Relaxed structures: FePt2Ni

A uniaxial stress strained FePt2Ni along [001]. Positive strain is tensile. The atoms and the rest of the lattice relaxed, so that the only stress is the imposed one.

FePt2Ni (P4/mmm), -2.4% uniaxial strain along [001], spin-polarized, relaxed in PBE (VASP):
{"group": "P4/mmm", "cell": {"a": 2.743, "c": 7.225}, "sites": [["Fe", "1a", 0, 0, 0], ["Ni", "1b", 0, 0, 0.5], ["Pt", "2h", 0.5, 0.5, 0.2508]]}

FePt2Ni (P4/mmm), -1.2% uniaxial strain along [001], spin-polarized, relaxed in PBE (VASP):
{"group": "P4/mmm", "cell": {"a": 2.731, "c": 7.314}, "sites": [["Fe", "1a", 0, 0, 0], ["Ni", "1b", 0, 0, 0.5], ["Pt", "2h", 0.5, 0.5, 0.2506]]}

FePt2Ni (P4/mmm), +1.2% uniaxial strain along [001], spin-polarized, relaxed in PBE (VASP):
{"group": "P4/mmm", "cell": {"a": 2.71, "c": 7.492}, "sites": [["Fe", "1a", 0, 0, 0], ["Ni", "1b", 0, 0, 0.5], ["Pt", "2h", 0.5, 0.5, 0.2503]]}

FePt2Ni (P4/mmm), +2.4% uniaxial strain along [001], spin-polarized, relaxed in PBE (VASP):
{"group": "P4/mmm", "cell": {"a": 2.7, "c": 7.58}, "sites": [["Fe", "1a", 0, 0, 0], ["Ni", "1b", 0, 0, 0.5], ["Pt", "2h", 0.5, 0.5, 0.2501]]}

FePt2Ni (P4/mmm), +2.4% uniaxial strain along [001], other dimensions held, spin-polarized, relaxed in PBE (VASP):
{"group": "P4/mmm", "cell": {"a": 2.72, "c": 7.58}, "sites": [["Fe", "1a", 0, 0, 0], ["Ni", "1b", 0, 0, 0.5], ["Pt", "2h", 0.5, 0.5, 0.2501]]}
